Relaxed structures: NaTaO3

Biaxial strain was applied to NaTaO3 in the (001) plane. Positive strain is tensile. The atoms and the rest of the lattice relaxed, so that the only stress is the imposed one.

NaTaO3 (Pm-3m), unstable to distortion according to a learned potential, relaxed in LDA (VASP):
{"group": "Pm-3m", "cell": {"a": 3.925}, "sites": [["Na", "1a", 0, 0, 0], ["O", "3c", 0, 0.5, 0.5], ["Ta", "1b", 0.5, 0.5, 0.5]]}

NaTaO3 (Pm-3m), +1% biaxial strain in the (001) plane, relaxed in LDA (VASP):
{"group": "P4/mmm", "cell": {"a": 3.964, "c": 3.913}, "sites": [["Na", "1a", 0, 0, 0], ["O", "1c", 0.5, 0.5, 0], ["O", "2e", 0, 0.5, 0.5], ["Ta", "1d", 0.5, 0.5, 0.5]]}

NaTaO3 (Pm-3m), +1% biaxial strain in the (001) plane, relaxed in r2SCAN (VASP):
{"group": "P4/mmm", "cell": {"a": 3.988, "c": 3.936}, "sites": [["Na", "1a", 0, 0, 0], ["O", "1c", 0.5, 0.5, 0], ["O", "2e", 0, 0.5, 0.5], ["Ta", "1d", 0.5, 0.5, 0.5]]}

NaTaO3 (Pm-3m), +2% biaxial strain in the (001) plane, relaxed in LDA (VASP):
{"group": "P4/mmm", "cell": {"a": 4.003, "c": 3.902}, "sites": [["Na", "1a", 0, 0, 0], ["O", "1c", 0.5, 0.5, 0], ["O", "2e", 0, 0.5, 0.5], ["Ta", "1d", 0.5, 0.5, 0.5]]}

NaTaO3 (Pm-3m), +2% biaxial strain in the (001) plane, relaxed in r2SCAN (VASP):
{"group": "P4/mmm", "cell": {"a": 4.028, "c": 3.925}, "sites": [["Na", "1a", 0, 0, 0], ["O", "1c", 0.5, 0.5, 0], ["O", "2e", 0, 0.5, 0.5], ["Ta", "1d", 0.5, 0.5, 0.5]]}

NaTaO3 (Pm-3m), +3% biaxial strain in the (001) plane, relaxed in LDA (VASP):
{"group": "P4/mmm", "cell": {"a": 4.043, "c": 3.892}, "sites": [["Na", "1a", 0, 0, 0], ["O", "1c", 0.5, 0.5, 0], ["O", "2e", 0, 0.5, 0.5], ["Ta", "1d", 0.5, 0.5, 0.5]]}

NaTaO3 (Pm-3m), +3% biaxial strain in the (001) plane, relaxed in r2SCAN (VASP):
{"group": "P4/mmm", "cell": {"a": 4.067, "c": 3.914}, "sites": [["Na", "1a", 0, 0, 0], ["O", "1c", 0.5, 0.5, 0], ["O", "2e", 0, 0.5, 0.5], ["Ta", "1d", 0.5, 0.5, 0.5]]}

NaTaO3 (Pm-3m), +3% biaxial strain in the (001) plane, other dimensions held, relaxed in LDA (VASP):
{"group": "P4/mmm", "cell": {"a": 4.043, "c": 3.925}, "sites": [["Na", "1a", 0, 0, 0], ["O", "1c", 0.5, 0.5, 0], ["O", "2e", 0, 0.5, 0.5], ["Ta", "1d", 0.5, 0.5, 0.5]]}

NaTaO3 (Pm-3m), +3% biaxial strain in the (001) plane, other dimensions held, relaxed in r2SCAN (VASP):
{"group": "P4/mmm", "cell": {"a": 4.067, "c": 3.949}, "sites": [["Na", "1a", 0, 0, 0], ["O", "1c", 0.5, 0.5, 0], ["O", "2e", 0, 0.5, 0.5], ["Ta", "1d", 0.5, 0.5, 0.5]]}
